In2Al2SbAs3 (R3m)

In2Al2SbAs3 was derived from In2Al2PAs3 (R3m; itself made from InAs by substitution) by replacing P by Sb.

Structure relaxed by LDA in the program VASP. Also run on that structure: r2SCAN+rVV10 (VASP). Relaxed separately: the machine-learned potential PET-OMat-S.

Computing times, on virtual CPUs of a shared server
Method | k-points | One run
LDA (VASP) | 7×7×7 | 3.3 min on 1 CPU
r2SCAN+rVV10 (VASP) | 7×7×7 | 8 min on 2 CPUs
PET-OMat-S | n/a | under 1 s on 1 CPU
One run is the wall time to compute the 8-atom cell from scratch, at fixed geometry with those k-points, plus any analysis of its bands, orbitals and charges, which differs between methods.

Method | Band gap (eV) | Formation energy (eV/atom) | Volume per atom (Å³) | Bulk modulus (GPa)
LDA | 0.00 | −0.239 | 26.34 | n/a
PET-OMat-S | n/a | −0.255 | 27.96 | 51
r2SCAN+rVV10 | 0.11 | n/a | n/a | n/a

It has no band gap in LDA.

At 0 K, PET-OMat-S finds no imaginary vibration in a supercell of 32 atoms.

data_In2Al2SbAs3
_symmetry_space_group_name_H-M 'R3m'
_symmetry_Int_Tables_number 160
_cell_length_a 4.201
_cell_length_b 4.201
_cell_length_c 41.367
_cell_angle_alpha 90
_cell_angle_beta 90
_cell_angle_gamma 120
loop_
_atom_site_label
_atom_site_fract_x
_atom_site_fract_y
_atom_site_fract_z
Al1 0 0 0.6908
Al2 0 0 0.4342
Sb1 0 0 0.2488
As1 0 0 0.0071
As2 0 0 0.7501
As3 0 0 0.4931
In1 0 0 0.1819
In2 0 0 0.9441

Al has 4 As at 2.44 to 2.53 Å.